Computed properties of MnGeO2 (P4/nmm)

This crystal was built from SnGeO2 (C2/m; itself made from SnO by substitution) by replacing Sn by Mn.

Structure relaxed by r2SCAN+rVV10 in the program VASP. Relaxed separately: rev-vdW-DF2 (VASP).

Computing times, on virtual CPUs of a shared Intel Xeon server
Method | k-points | One run
r2SCAN+rVV10 (VASP) | 11×11×5 | not given
rev-vdW-DF2 (VASP) | 11×11×5 | not given
HSE06 (VASP) | 6×6×3 | not given
PBEsol+DMFT (w2dynamics) | 12×12×6 | 5.9 min on 8 CPUs
One run is the wall time to compute the 8-atom cell from scratch, at fixed geometry with those k-points, plus any analysis of its bands, orbitals and charges, which differs between methods. DMFT's k-points and times are for primitive cells, which can have fewer atoms, and one run covers its bands and all the iterations of its loop.

A machine-learned potential finds that this structure, once disturbed, distorts and gains at least 248 meV per atom. r2SCAN+rVV10 tends to overstate a metal's moments. r2SCAN+rVV10 often misses the gap of magnetic compounds like this one. The formation energy's elemental references include antiferromagnetic fcc Mn. The density of states is a broadened average over interpolated bands, and can be 20% or more from the value at the Fermi level itself. Bulk MnGeO2 was computed with parallel spins. At its relaxed geometry under rev-vdW-DF2, one antiparallel start ends within 15 meV per magnetic atom, so the true order is left open. That test may not hold for r2SCAN+rVV10, which finds much larger moments.

The crystal is tetragonal, P4/nmm (No. 129, origin choice 1), with a = 3.793 Å, c = 7.378 Å. Its sites are O 4f (0, 0, 0.286); Ge 2c (1/2, 0, 0.155); Mn 2c (0, 1/2, 0.387).

Formation energy (eV/atom): r2SCAN+rVV10 gives −1.345, rev-vdW-DF2 gives −1.156
Spin moment per atom (μB): r2SCAN+rVV10 gives 1.24, rev-vdW-DF2 gives 0.99
Volume per atom (Å³): r2SCAN+rVV10 gives 13.27, rev-vdW-DF2 gives 14.24
Density of states at E_F (states/eV per atom): r2SCAN+rVV10 gives 0.07, rev-vdW-DF2 gives 0.37

It has no band gap in r2SCAN+rVV10, and the states at the Fermi level are mainly Mn d and O p. Dynamical mean-field theory (PBEsol+DMFT in w2dynamics; U = 6.8 eV and J = 0.76 eV on Mn d; a static U of 8 eV on O p) describes the paramagnet at 600 K. Such results depend on U and J, and a gap is typically 0.6 eV off. The paramagnet is an insulator, whose gap is set by a wide band with few states. It has a gap of about 1.7 eV and unscreened d moments of up to 4.8 μB.